Relaxed structures: Sc4PtCu2Ga

Films of Sc4PtCu2Ga with (10-10) faces were cut to different thicknesses. Each has the bulk's composition, and bare surfaces. Indices refer to the conventional cell of the ordered crystal (R-3m). On the cubic axes of the simpler crystal in which Ga and Pt aren't told apart, (10-10) is of the type {211}. The in-plane lattice was held at the bulk's, and all atoms relaxed.

The (10-10) surface of Sc4PtCu2Ga (R-3m), 4.0 Å film, relaxed in r2SCAN:
24
Lattice="4.6296 0 0 0 22.7268 0 0 0 15.6496" pbc="T T F"
Sc 2.315 21.689 6.332
Sc 2.315 15.854 6.442
Sc 2.315 4.783 6.484
Sc 2.315 10.203 6.578
Ga 2.315 18.896 6.621
Cu 2.315 2.035 6.73
Pt 2.315 7.547 7.011
Cu 2.315 13.196 6.952
Cu 0 20.57 7.427
Sc 0 0.878 7.768
Ga 0 3.788 7.825
Sc 0 12.412 7.792
Pt 0 15.151 7.825
Sc 0 6.698 7.882
Sc 0 17.89 7.858
Cu 0 9.733 8.223
Pt 2.315 0.028 8.639
Cu 2.315 17.106 8.698
Cu 2.315 5.541 8.92
Ga 2.315 11.407 9.029
Sc 2.315 20.099 9.072
Sc 2.315 2.793 9.166
Sc 2.315 14.448 9.208
Sc 2.315 8.613 9.318

The (10-10) surface of Sc4PtCu2Ga (R-3m), 4.0 Å film, relaxed in PBEsol:
24
Lattice="4.5892 0 0 0 22.5599 0 0 0 15.6496" pbc="T T F"
Sc 2.295 21.556 6.35
Sc 2.295 15.743 6.444
Sc 2.295 4.745 6.473
Sc 2.295 10.129 6.582
Ga 2.295 18.774 6.626
Cu 2.295 2.03 6.755
Pt 2.295 7.496 6.998
Cu 2.295 13.112 6.965
Cu 0 20.443 7.449
Sc 0 0.886 7.778
Ga 0 3.76 7.825
Sc 0 12.314 7.803
Pt 0 15.04 7.825
Sc 0 17.766 7.847
Sc 0 6.634 7.872
Cu 0 9.637 8.2
Pt 2.295 0.024 8.651
Cu 2.295 16.968 8.684
Cu 2.295 5.49 8.894
Ga 2.295 11.306 9.023
Sc 2.295 19.951 9.068
Sc 2.295 2.775 9.176
Sc 2.295 14.337 9.206
Sc 2.295 8.524 9.3

The (10-10) surface of Sc4PtCu2Ga (R-3m), 5.3 Å film, relaxed in r2SCAN:
32
Lattice="4.6296 0 0 0 22.7268 0 0 0 16.9744" pbc="T T F"
Sc 2.315 4.829 6.504
Sc 2.315 10.284 6.581
Sc 2.315 15.895 6.64
Sc 2.315 21.688 6.653
Cu 2.315 2.042 6.846
Pt 2.315 7.576 6.808
Ga 2.315 18.909 6.796
Cu 2.315 13.147 6.852
Ga 0 3.781 7.619
Sc 0 0.937 7.72
Sc 0 6.709 7.698
Sc 0 12.286 7.721
Sc 0 17.794 7.657
Cu 0 20.498 7.679
Cu 0 9.582 7.869
Pt 0 15.095 7.908
Pt 2.315 0.056 9.066
Cu 2.315 5.569 9.106
Sc 2.315 2.865 9.253
Sc 2.315 8.442 9.276
Sc 2.315 14.214 9.255
Cu 2.315 17.38 9.295
Sc 2.315 20.084 9.317
Ga 2.315 11.37 9.356
Cu 0 2.004 10.123
Cu 0 13.109 10.129
Pt 0 7.575 10.166
Ga 0 18.969 10.178
Sc 0 16.19 10.321
Sc 0 21.983 10.335
Sc 0 4.867 10.393
Sc 0 10.322 10.47

The (10-10) surface of Sc4PtCu2Ga (R-3m), 5.3 Å film, relaxed in PBEsol:
32
Lattice="4.5892 0 0 0 22.5599 0 0 0 16.9744" pbc="T T F"
Sc 2.295 4.796 6.504
Sc 2.295 10.198 6.589
Sc 2.295 15.777 6.64
Sc 2.295 21.544 6.676
Pt 2.295 7.519 6.821
Ga 2.295 18.781 6.819
Cu 2.295 2.034 6.867
Cu 2.295 13.054 6.871
Ga 0 3.746 7.637
Sc 0 0.923 7.727
Sc 0 6.643 7.705
Sc 0 12.172 7.724
Sc 0 17.639 7.658
Cu 0 20.335 7.69
Cu 0 9.486 7.888
Pt 0 14.957 7.894
Pt 2.295 0.082 9.08
Cu 2.295 5.554 9.086
Sc 2.295 2.868 9.25
Sc 2.295 14.117 9.247
Sc 2.295 8.397 9.27
Ga 2.295 11.294 9.338
Cu 2.295 17.265 9.284
Sc 2.295 19.961 9.316
Cu 0 1.985 10.103
Cu 0 13.006 10.107
Pt 0 7.521 10.154
Ga 0 18.819 10.155
Sc 0 16.056 10.298
Sc 0 21.823 10.335
Sc 0 4.842 10.385
Sc 0 10.244 10.47

The (10-10) surface of Sc4PtCu2Ga (R-3m), 6.6 Å film, relaxed in r2SCAN:
40
Lattice="4.6296 0 0 0 22.7268 0 0 0 18.2992" pbc="T T F"
Sc 2.315 4.818 6.484
Sc 2.315 10.294 6.532
Sc 2.315 15.953 6.524
Ga 2.315 18.867 6.617
Sc 2.315 21.7 6.606
Cu 2.315 13.144 6.724
Cu 2.315 1.932 6.753
Pt 2.315 7.532 6.79
Ga 0 3.706 7.49
Sc 0 12.367 7.709
Cu 0 20.664 7.687
Sc 0 6.664 7.77
Sc 0 17.924 7.844
Sc 0 0.901 7.852
Cu 0 9.626 7.949
Pt 0 15.206 7.898
Cu 2.315 17.083 9
Pt 2.315 0 9.15
Sc 2.315 2.858 9.105
Ga 2.315 11.363 9.15
Sc 2.315 14.231 9.129
Sc 2.315 8.495 9.17
Sc 2.315 19.869 9.194
Cu 2.315 5.644 9.299
Pt 0 7.521 10.401
Cu 0 13.101 10.351
Sc 0 21.826 10.447
Sc 0 4.803 10.455
Sc 0 16.063 10.529
Cu 0 2.062 10.612
Sc 0 10.359 10.59
Ga 0 19.021 10.81
Pt 2.315 15.194 11.509
Cu 2.315 20.795 11.546
Cu 2.315 9.583 11.575
Sc 2.315 1.027 11.693
Ga 2.315 3.86 11.683
Sc 2.315 6.774 11.775
Sc 2.315 12.432 11.767
Sc 2.315 17.909 11.815

The (10-10) surface of Sc4PtCu2Ga (R-3m), 6.6 Å film, relaxed in PBEsol:
40
Lattice="4.5892 0 0 0 22.5599 0 0 0 18.2992" pbc="T T F"
Sc 2.295 4.783 6.51
Sc 2.295 15.835 6.537
Sc 2.295 10.209 6.554
Ga 2.295 18.74 6.609
Sc 2.295 21.567 6.62
Cu 2.295 13.048 6.74
Cu 2.295 1.935 6.787
Pt 2.295 7.476 6.818
Ga 0 3.692 7.547
Sc 0 12.261 7.721
Cu 0 20.513 7.708
Sc 0 6.609 7.795
Sc 0 17.789 7.832
Sc 0 0.907 7.869
Pt 0 15.087 7.894
Cu 0 9.544 7.967
Cu 2.295 16.963 9.006
Pt 2.295 0 9.15
Sc 2.295 2.836 9.128
Ga 2.295 11.28 9.15
Sc 2.295 14.121 9.12
Sc 2.295 8.439 9.179
Sc 2.295 19.724 9.171
Cu 2.295 5.597 9.293
Cu 0 13.016 10.332
Pt 0 7.473 10.405
Sc 0 21.653 10.43
Sc 0 4.771 10.467
Sc 0 15.951 10.504
Cu 0 2.047 10.591
Sc 0 10.299 10.579
Ga 0 18.868 10.752
Pt 2.295 15.084 11.482
Cu 2.295 20.625 11.513
Cu 2.295 9.512 11.559
Sc 2.295 0.993 11.679
Ga 2.295 3.82 11.691
Sc 2.295 12.351 11.745
Sc 2.295 6.725 11.762
Sc 2.295 17.777 11.789
